Relaxed structures: NiSbS

The amount of Pb in NiSbS was varied, by putting it in place of one Sb atom in cells of 24 and 12 atoms. In each cell the atoms and the lattice relaxed.

Pb substituting for Sb in NiSbS (P213), 12.5% Pb, relaxed in r2SCAN (VASP):
{"group": "R3", "cell": {"a": 8.405, "c": 20.535}, "sites": [["Ni", "3a", 0, 0, 0.0085], ["Ni", "3a", 0, 0, 0.5091], ["Ni", "9b", 0.0115, 0.4893, 0.9975], ["Ni", "9b", 0.0231, 0.4936, 0.4957], ["Pb", "3a", 0, 0, 0.1847], ["S", "3a", 0, 0, 0.3161], ["S", "3a", 0, 0, 0.8079], ["S", "9b", 0.0067, 0.2537, 0.0641], ["S", "9b", 0.008, 0.2558, 0.5633], ["Sb", "3a", 0, 0, 0.685], ["Sb", "9b", 0.0032, 0.7515, 0.4383], ["Sb", "9b", 0.0041, 0.7521, 0.9373]]}

Pb substituting for Sb in NiSbS (P213), 12.5% Pb, relaxed in PBEsol (VASP):
{"group": "R3", "cell": {"a": 8.309, "c": 20.279}, "sites": [["Ni", "3a", 0, 0, 0.0104], ["Ni", "3a", 0, 0, 0.511], ["Ni", "9b", 0.0134, 0.4857, 0.9967], ["Ni", "9b", 0.0245, 0.4894, 0.4951], ["Pb", "3a", 0, 0, 0.1838], ["S", "3a", 0, 0, 0.3166], ["S", "3a", 0, 0, 0.8085], ["S", "9b", 0.0055, 0.2531, 0.0636], ["S", "9b", 0.0069, 0.2547, 0.563], ["Sb", "3a", 0, 0, 0.683], ["Sb", "9b", 0.0087, 0.754, 0.439], ["Sb", "9b", 0.0097, 0.7547, 0.9381]]}

Pb substituting for Sb in NiSbS (P213), 25% Pb, relaxed in r2SCAN (VASP):
{"group": "R3", "cell": {"a": 8.433, "c": 10.252}, "sites": [["Ni", "3a", 0, 0, 0.0176], ["Ni", "9b", 0.1611, 0.8052, 0.3257], ["Pb", "3a", 0, 0, 0.3671], ["S", "3a", 0, 0, 0.6285], ["S", "9b", 0.0842, 0.6732, 0.7944], ["Sb", "9b", 0.0848, 0.4149, 0.5422]]}

Pb substituting for Sb in NiSbS (P213), 25% Pb, relaxed in PBEsol (VASP):
{"group": "R3", "cell": {"a": 8.338, "c": 10.118}, "sites": [["Ni", "3a", 0, 0, 0.0212], ["Ni", "9b", 0.156, 0.7993, 0.3243], ["Pb", "3a", 0, 0, 0.3654], ["S", "3a", 0, 0, 0.63], ["S", "9b", 0.0845, 0.6723, 0.7933], ["Sb", "9b", 0.0872, 0.4115, 0.5436]]}
